Relaxed structures: SrGa2Se4

One point defect at a time was put into SrGa2Se4: Ga vacancy; Ar interstitial. The perfect cell has 28 atoms. Its lattice was held, and the atoms relaxed.

SrGa2Se4 (Cccm), relaxed in r2SCAN (VASP):
{"group": "Cccm", "cell": {"a": 6.293, "b": 10.987, "c": 11.043}, "sites": [["Ga", "8l", 0.0012, 0.239, 0.5], ["Se", "8k", 0.25, 0.25, 0.3327], ["Se", "8l", 0.2335, 0.417, 0], ["Sr", "4b", 0, 0.5, 0.25]]}

SrGa2Se4 (Cccm), relaxed in PBEsol (VASP):
{"group": "Cccm", "cell": {"a": 6.239, "b": 10.802, "c": 10.875}, "sites": [["Ga", "8l", 0.0014, 0.2386, 0], ["Se", "8k", 0.25, 0.25, 0.1713], ["Se", "8l", 0.2327, 0.421, 0.5], ["Sr", "4b", 0, 0.5, 0.25]]}

A neutral Ga vacancy in SrGa2Se4 (Cccm), 28-atom cell, relaxed in r2SCAN (VASP):
27
Lattice="6.2925 0 0 0 -10.9872 0 -3.1463 5.4936 -11.0433" pbc="T T T"
Se -1.461 -4.565 -11.012
Ga 3.145 -2.843 -10.983
Ga 0.02 -2.612 -11.006
Se -1.667 -0.889 -10.987
Se -1.564 2.771 -9.231
Se 1.575 -2.731 -9.145
Sr 0.052 -5.57 -8.296
Sr 3.13 0.111 -8.273
Se 1.632 2.81 -7.596
Se -1.575 -2.764 -7.355
Ga 2.661 -8.11 -5.522
Se -1.323 -7.228 -5.522
Se 1.444 -4.612 -5.522
Ga 3.137 -2.87 -5.522
Ga 0.002 -2.631 -5.522
Se 1.696 -0.9 -5.522
Se 4.678 1.356 -5.522
Se 4.717 -2.764 -3.688
Se 1.632 -8.177 -3.447
Sr 3.13 0.111 -2.771
Sr 0.052 -5.57 -2.747
Se 1.575 -2.731 -1.898
Se 4.728 -8.216 -1.812
Ga 3.145 -2.843 -0.06
Se 4.626 -0.889 -0.057
Se 4.832 -4.565 -0.031
Ga 0.02 -2.612 -0.038

A neutral Ga vacancy in SrGa2Se4 (Cccm), 28-atom cell, relaxed in PBEsol (VASP):
27
Lattice="6.239 0 0 0 -10.8024 0 -3.1195 5.4012 -10.8745" pbc="T T T"
Se -1.451 -4.533 -10.86
Ga 0.013 -2.563 -10.856
Ga 3.108 -2.797 -10.834
Se -1.665 -0.827 -10.829
Se 1.554 -2.683 -8.977
Se -1.563 2.728 -9.021
Sr 0.038 -5.466 -8.167
Sr 3.108 0.096 -8.138
Se 1.649 2.78 -7.53
Se -1.573 -2.715 -7.286
Ga 2.667 -7.95 -5.437
Se -1.221 -7.142 -5.437
Se 1.413 -4.574 -5.437
Ga 3.098 -2.823 -5.437
Ga -0.009 -2.574 -5.437
Se 1.675 -0.835 -5.437
Se 4.648 1.268 -5.437
Se 4.666 -2.715 -3.589
Se 1.649 -8.022 -3.344
Sr 0.038 -5.466 -2.708
Sr 3.108 0.096 -2.737
Se 4.676 -8.075 -1.853
Se 1.554 -2.683 -1.898
Se 4.788 -4.533 -0.015
Ga 3.108 -2.797 -0.041
Ga 0.013 -2.563 -0.019
Se 4.574 -0.827 -0.045

A neutral Ar interstitial in SrGa2Se4 (Cccm), 28-atom cell, relaxed in r2SCAN (VASP):
{"group": "I222", "cell": {"a": 6.293, "b": 10.987, "c": 22.087}, "sites": [["Ar", "2a", 0, 0, 0], ["Ga", "8k", 0.0012, 0.2411, 0.1258], ["Ga", "8k", 0.0015, 0.2352, 0.6274], ["Se", "8k", 0.2298, 0.4138, 0.3731], ["Se", "8k", 0.2328, 0.4192, 0.8741], ["Se", "8k", 0.245, 0.2432, 0.543], ["Se", "8k", 0.2477, 0.2501, 0.21], ["Sr", "2b", 0, 0.5, 0.5], ["Sr", "2d", 0, 0.5, 0], ["Sr", "4j", 0, 0.5, 0.2498]]}

A neutral Ar interstitial in SrGa2Se4 (Cccm), 28-atom cell, relaxed in PBEsol (VASP):
{"group": "I222", "cell": {"a": 6.239, "b": 10.802, "c": 21.749}, "sites": [["Ar", "2a", 0, 0, 0], ["Ga", "8k", 0.0014, 0.2348, 0.6276], ["Ga", "8k", 0.0016, 0.2407, 0.1255], ["Se", "8k", 0.229, 0.4178, 0.3732], ["Se", "8k", 0.2319, 0.4232, 0.8742], ["Se", "8k", 0.2436, 0.243, 0.541], ["Se", "8k", 0.2471, 0.2499, 0.212], ["Sr", "2b", 0, 0.5, 0.5], ["Sr", "2d", 0, 0.5, 0], ["Sr", "4j", 0, 0.5, 0.2497]]}
